Computed properties of Zr2S3O (Pmc21)

Zr2S3O was built from ThO2 (Pnma) by replacing Th by Zr, then replacing 75% of the O by S in an ordered pattern.

Method
We optimised the atoms and lattice with plane-wave r2SCAN in our DFT code, keeping the symmetry. For comparison we relaxed it with PBEsol (our DFT code) and the machine-learned potential SevenNet-l3i5.

Computing times, on virtual CPUs of a shared Intel Xeon (Granite Rapids) server
Method | k-points | One run
r2SCAN (our DFT code) | 5×8×4 | 3.4 min on 1 CPU
r2SCAN (VASP) | 5×8×4 | not given
PBEsol (our DFT code) | 5×8×4 | 1.8 min on 1 CPU
r2SCAN+D3(BJ)-ATM (our DFT code) | 5×8×4 | 87 s on 1 CPU
SevenNet-l3i5 | n/a | under 1 s on 1 CPU
One run is the wall time to compute the 12-atom cell from scratch, at fixed geometry with those k-points, plus any analysis of its bands, orbitals and charges, which differs between methods.

The cell's proportions changed by 23% as it relaxed. The formation energy's elemental references include the S8 molecule.

Structure
The crystal is orthorhombic (Pmc21). Its primitive cell in fractional coordinates:
a, b, c = 7.301, 3.546, 7.434 Å; α, β, γ = 90°, 90°, 90°
S 0.1429 0.25 0.5594
S 0.6429 0.25 0.9406
S 0.9613 0.75 0.8408
S 0.4613 0.75 0.6592
S 0.042 0.25 0.1766
S 0.542 0.25 0.3234
O 0.8143 0.75 0.4519
O 0.3143 0.75 0.0481
Zr 0.2729 0.25 0.8926
Zr 0.7729 0.25 0.6074
Zr 0.7666 0.75 0.1618
Zr 0.2666 0.75 0.3382

Properties
Band gap (eV): r2SCAN gives 0.18, PBEsol gives 0.00
Formation energy (eV/atom): r2SCAN gives −2.122, PBEsol gives −1.993, SevenNet-l3i5 gives −1.853
Volume per atom (Å³): r2SCAN gives 16.04, PBEsol gives 15.53, SevenNet-l3i5 gives 16.10
Bulk modulus (GPa): SevenNet-l3i5 gives 116

The r2SCAN gap is so narrow that the bands may be crossed or inverted.

Stability
At 0 K, SevenNet-l3i5 finds no imaginary vibration in a supercell of 24 atoms.